Relaxed structures: Ta2VC3

Films of Ta2VC3 were cut with (001), (010) or (100) faces. Each has the bulk's composition, and bare surfaces. Indices refer to the conventional cell of the ordered crystal (Immm). On the cubic axes of the simpler crystal in which V and Ta aren't told apart, (001) is of the type {110}, (010) is of the type {100} and (100) is of the type {110}. The in-plane lattice was held at the bulk's, and all atoms relaxed.

The (100) surface of Ta2VC3 (Immm), 9.2 Å film, relaxed in PBEsol:
36
Lattice="9.2131 0 0 0 4.3618 0 0 0 20.694" pbc="T T F"
C 1.5 0 6.462
C 7.713 0 6.462
C 4.607 4.177 6.491
Ta 1.515 2.166 6.644
Ta 7.698 2.166 6.644
V 4.607 2.256 6.772
V 0 4.352 7.946
C 0 2.177 8.032
C 3.085 2.174 8.017
C 6.128 2.174 8.017
Ta 3.067 4.357 7.972
Ta 6.146 4.357 7.972
V 4.607 2.171 9.523
Ta 1.52 2.178 9.579
Ta 7.693 2.178 9.579
C 1.486 4.356 9.585
C 4.607 4.359 9.561
C 7.727 4.356 9.585
C 0 2.173 11.133
C 3.121 2.176 11.109
C 6.093 2.176 11.109
Ta 3.086 4.353 11.115
Ta 6.127 4.353 11.115
V 0 4.361 11.171
Ta 1.54 2.175 12.722
V 4.607 2.18 12.748
Ta 7.673 2.175 12.722
C 1.522 4.357 12.677
C 4.607 4.355 12.662
C 7.691 4.357 12.677
V 0 4.276 13.922
Ta 3.092 0.004 14.05
Ta 6.121 0.004 14.05
C 3.107 2.17 14.232
C 6.106 2.17 14.232
C 0 2.355 14.203
